Crystal record: ZrTa3Pt2Ge4 (Cm)

This crystal was modelled from Zr2PtGe2 (C2/m) by replacing 75% of the Zr by Ta in an ordered pattern.

Method
The DFT code relaxed the cell in r2SCAN, with the DFT code's soft PAW datasets, plane waves to 500 eV, Gaussian smearing of 0.1 eV. A copy was also relaxed with the hybrid HSE06, PBEsol and the machine-learned potential SevenNet-0.

Computing times, on virtual CPUs of a shared AMD EPYC server
Method | k-points | One run
r2SCAN | 9×9×4 | 3.2 min on 1 CPU
PBEsol | 9×9×4 | 1.8 min on 1 CPU
r2SCAN+SOC | 9×9×4 | 2.7 min on 4 CPUs
HSE06 | 9×9×4 | 98 s on 12 CPUs
SevenNet-0 | n/a | under 1 s on 1 CPU
One run is the wall time to compute the 10-atom cell from scratch, at fixed geometry with those k-points, plus any analysis of its bands, orbitals and charges, which differs between methods.

HSE06 tends to make a metal's bands too wide and its moments too large, so a GGA is often nearer to measurement. The density of states is a broadened average over interpolated bands, and can be 20% or more from the value at the Fermi level itself.

Structure
The crystal is monoclinic (Cm). Its primitive cell in POSCAR format:
ZrTa3Pt2Ge4
1.0
5.2894 -1.8481 0.0442
5.2894 1.8481 0.0442
-4.5952 0 8.5766
Ge Ta Zr Pt
4 3 1 2
Direct
0.3694 0.3694 0.9502
0.6352 0.6352 0.0518
0.4535 0.4535 0.6008
0.5415 0.5415 0.3933
0.0475 0.0475 0.1961
0.9627 0.9627 0.8096
0.7902 0.7902 0.3845
0.1965 0.1965 0.6102
0.3105 0.3105 0.1713
0.6931 0.6931 0.8322

Properties
Property | r2SCAN | HSE06 | PBEsol | SevenNet-0
Formation energy (eV/atom) | −0.446 | −0.540 | −0.467 | −0.443
Volume per atom (Å³) | 16.84 | 16.72 | 16.57 | 17.29
Bulk modulus (GPa) | 181 | n/a | 185 | n/a
Density of states within 0.4 eV of E_F (states/eV per atom) | 0.35 | 0.28 | 0.39 | n/a
Shear modulus (GPa) | 46 | n/a | 39 | n/a
Debye temperature from elasticity (K) | 247 | n/a | 227 | n/a

It has no band gap in r2SCAN. It has none in HSE06 either.

Stability
At 0 K, PBEsol finds no imaginary vibration at the zone centre, though SevenNet-0 finds it unstable against strain.